Relaxed structures: Pt2Ni2GeSi

Films of Pt2Ni2GeSi with (11-20) faces were cut to different thicknesses. Each has the bulk's composition, and bare surfaces. Indices refer to the conventional cell of the ordered crystal (P3m1). The in-plane lattice was held at the bulk's, and all atoms relaxed.

The (11-20) surface of Pt2Ni2GeSi (P3m1), 3.9 Å film, relaxed in PBEsol (VASP):
12
Lattice="6.2245 0 0 0 6.7647 0 0 0 14.9519" pbc="T T F"
Ge 4.011 5.586 6.3
Ni 1.668 5.662 6.34
Pt 0.535 1.286 6.385
Si 1.28 3.451 6.66
Pt 5.077 3.411 6.784
Ni 2.99 0.898 6.941
Ni 2.99 4.28 8.011
Pt 5.077 0.028 8.168
Si 1.28 0.069 8.292
Ni 1.668 2.28 8.612
Pt 0.535 4.668 8.567
Ge 4.011 2.204 8.652

The (11-20) surface of Pt2Ni2GeSi (P3m1), 5.9 Å film, relaxed in PBEsol (VASP):
18
Lattice="6.2245 0 0 0 6.7647 0 0 0 16.9038" pbc="T T F"
Ge 4.091 5.654 6.401
Si 1.153 3.391 6.496
Pt 4.993 3.404 6.523
Ni 1.765 5.582 6.505
Pt 0.436 1.147 6.564
Ni 3.001 0.902 6.902
Si 1.411 0.054 8.452
Ge 4.112 2.306 8.452
Ni 1.784 2.429 8.452
Pt 0.384 4.622 8.452
Ni 3.156 4.569 8.452
Pt 4.958 6.743 8.452
Ni 3.001 0.902 10.001
Pt 0.436 1.147 10.339
Si 1.153 3.391 10.407
Pt 4.993 3.404 10.38
Ni 1.765 5.582 10.399
Ge 4.091 5.654 10.503

The (11-20) surface of Pt2Ni2GeSi (P3m1), 7.8 Å film, relaxed in PBEsol (VASP):
24
Lattice="6.2245 0 0 0 6.7647 0 0 0 18.8556" pbc="T T F"
Ge 3.929 5.609 6.318
Ni 1.604 5.599 6.445
Pt 0.422 1.224 6.523
Si 1.288 3.388 6.624
Pt 5.07 3.469 6.566
Ni 2.963 0.897 6.905
Pt 4.954 6.688 8.35
Si 1.322 0.051 8.361
Ni 3.157 4.51 8.359
Ge 4.168 2.257 8.456
Ni 1.853 2.352 8.573
Pt 0.393 4.544 8.563
Pt 0.393 1.161 10.293
Ni 1.853 5.734 10.282
Ge 4.168 5.64 10.4
Ni 3.157 1.128 10.497
Pt 4.954 3.306 10.506
Si 1.322 3.434 10.495
Ni 2.963 4.28 11.951
Si 1.288 0.005 12.231
Pt 5.07 0.087 12.29
Pt 0.422 4.606 12.332
Ni 1.604 2.216 12.41
Ge 3.929 2.226 12.538
